Relaxed structures: BiSb

Films of BiSb with (11-20) faces were cut to different thicknesses. Each has the bulk's composition, and bare surfaces. The in-plane lattice was held at the bulk's, and all atoms relaxed.

The (11-20) surface of BiSb (R3m), 13.3 Å film, relaxed in PBEsol (GPAW):
12
Lattice="6.3619 0.0009 0 -0.198 4.5635 0 0 0 24.0848" pbc="T T F"
Sb 1.552 4.557 6.299
Bi 4.455 4.563 6.912
Bi 1.433 2.282 8.241
Sb 4.821 2.273 8.831
Sb 1.656 0.001 10.758
Bi 4.574 0.017 11.37
Bi 1.294 2.298 12.715
Sb 4.738 2.283 13.327
Sb 1.541 4.554 15.254
Bi 4.713 0.001 15.843
Bi 1.373 2.281 17.173
Sb 4.832 2.276 17.785
